Computed properties of Al4GeSnO10 (Amm2)

This crystal was modelled from Al4GeSiO10 (Amm2; itself made from Al2SiO5 by substitution) by replacing Si by Sn.

r2SCAN: meta-GGA DFT (our DFT code), gave the structure
HSE06: hybrid DFT (VASP), at the r2SCAN geometry
PBEsol: plane-wave DFT (our DFT code), relaxed for itself

Computing times, on virtual CPUs of a shared Intel Xeon server
Method | k-points | One run
r2SCAN (our DFT code) | 3×8×8 | 2.1 min on 4 CPUs
PBEsol (our DFT code) | 3×8×8 | 3.3 min on 2 CPUs
mTASK (VASP) | 3×8×8 | not given
HSE06 (VASP) | 2×4×4 | not given
HSE06+BSE (VASP) | 2×7×7 | not given
One run is the wall time to compute the 16-atom cell from scratch, at fixed geometry with those k-points, plus any analysis of its bands, orbitals and charges, which differs between methods. The time of a method with +BSE in its name includes its semilocal bands and screening, but not the run whose gap it borrows.

Property | r2SCAN | HSE06 | PBEsol
Band gap (eV) | 4.34 | 5.45 | 3.53
Formation energy (eV/atom) | −2.684 | n/a | −2.522
Volume per atom (Å³) | 10.39 | n/a | 10.49
Mean static permittivity | 13.7 | n/a | 12.8
Harmonic-mean electron mass (m_e) | 0.432 | n/a | n/a

In r2SCAN the gap is nearly direct; the valence edge is mainly O p. Excitons were added by the Bethe-Salpeter equation (HSE06+BSE, in VASP), on PBEsol bands moved rigidly to the gap of HSE06. The equation's k-mesh and limited bands can put its refractive index 5% off, or 10% near the absorption edge. HSE06's gap is often 1 to 3 eV too narrow in a wide-gap crystal, and about 1 eV in a thin film, which puts the excitons too low by as much, and an index up to 15% too high. In HSE06+BSE, the mean refractive index at 589 nm is 1.88.

At 0 K, r2SCAN finds no imaginary vibration at the zone centre.

The crystal is orthorhombic (Amm2). Its primitive cell in POSCAR format:
Al4GeSnO10
1.0
9.7722 0 0
0 1.7998 4.7281
0 -1.7998 4.7281
O Al Sn Ge
10 4 1 1
Direct
0.1662 0.313 0.313
0.3102 0.6916 0.6916
0.6898 0.6916 0.6916
0.8338 0.313 0.313
0.1296 0.0499 0.0499
0.3531 0.9566 0.9566
0 0.7541 0.7541
0.5 0.2219 0.2219
0.8704 0.0499 0.0499
0.6469 0.9566 0.9566
0.2971 0.1374 0.1374
0.183 0.8638 0.8638
0.7029 0.1374 0.1374
0.817 0.8638 0.8638
0.5 0.8154 0.8154
0 0.1841 0.1841

Al has 6 O at 1.79 to 2.14 Å; Sn has 6 O at 1.96 to 2.19 Å; Ge has 6 O at 1.79 to 2.03 Å.